Relaxed structures: LaAgSb2

In LaAgSb2, every Sb atom was replaced by Al or Pb. Each began in the structure of LaAgSb2, and the atoms and the lattice relaxed within its symmetry.

LaAgSb2 (P4/nmm), relaxed in optB88-vdW (CP2K):
{"group": "P4/nmm", "origin": 2, "cell": {"a": 4.488, "c": 10.99}, "sites": [["Ag", "2a", 0.25, 0.75, 0], ["La", "2c", 0.25, 0.25, 0.2606], ["Sb", "2b", 0.25, 0.75, 0.5], ["Sb", "2c", 0.25, 0.25, 0.8258]]}

LaAgAl2 (P4/nmm), unstable to distortion according to a learned potential, relaxed in optB88-vdW (CP2K):
{"group": "P4/nmm", "origin": 2, "cell": {"a": 5.104, "c": 6.976}, "sites": [["Ag", "2a", 0.25, 0.75, 0], ["Al", "2b", 0.25, 0.75, 0.5], ["Al", "2c", 0.25, 0.25, 0.7511], ["La", "2c", 0.25, 0.25, 0.252]]}

LaAgPb2 (P4/nmm), relaxed in LDA (GPAW):
{"group": "P4/nmm", "origin": 2, "cell": {"a": 4.613, "c": 9.704}, "sites": [["Ag", "2a", 0.25, 0.75, 0], ["La", "2c", 0.25, 0.25, 0.2347], ["Pb", "2b", 0.25, 0.75, 0.5], ["Pb", "2c", 0.25, 0.25, 0.8144]]}

LaAgPb2 (P4/nmm), relaxed in optB88-vdW (CP2K):
{"group": "P4/nmm", "origin": 2, "cell": {"a": 4.798, "c": 10.087}, "sites": [["Ag", "2a", 0.25, 0.75, 0], ["La", "2c", 0.25, 0.25, 0.2297], ["Pb", "2b", 0.25, 0.75, 0.5], ["Pb", "2c", 0.25, 0.25, 0.8068]]}

LaAgPb2 (P4/nmm), held on the lattice of LaAgSb2, relaxed in PBEsol (VASP):
{"group": "P4/nmm", "origin": 2, "cell": {"a": 4.378, "c": 10.647}, "sites": [["Ag", "2a", 0.25, 0.75, 0], ["La", "2c", 0.25, 0.25, 0.2468], ["Pb", "2b", 0.25, 0.75, 0.5], ["Pb", "2c", 0.25, 0.25, 0.8211]]}

LaAgPb2 (P4/nmm), held on the lattice of LaAgSb2, relaxed in LDA (GPAW):
{"group": "P4/nmm", "origin": 2, "cell": {"a": 4.339, "c": 10.534}, "sites": [["Ag", "2a", 0.25, 0.75, 0], ["La", "2c", 0.25, 0.25, 0.2475], ["Pb", "2b", 0.25, 0.75, 0.5], ["Pb", "2c", 0.25, 0.25, 0.8236]]}

LaAgPb2 (P4/nmm), held on the lattice of LaAgSb2, relaxed in optB88-vdW (CP2K):
{"group": "P4/nmm", "origin": 2, "cell": {"a": 4.488, "c": 10.994}, "sites": [["Ag", "2a", 0.25, 0.75, 0], ["La", "2c", 0.25, 0.25, 0.2442], ["Pb", "2b", 0.25, 0.75, 0.5], ["Pb", "2c", 0.25, 0.25, 0.8157]]}
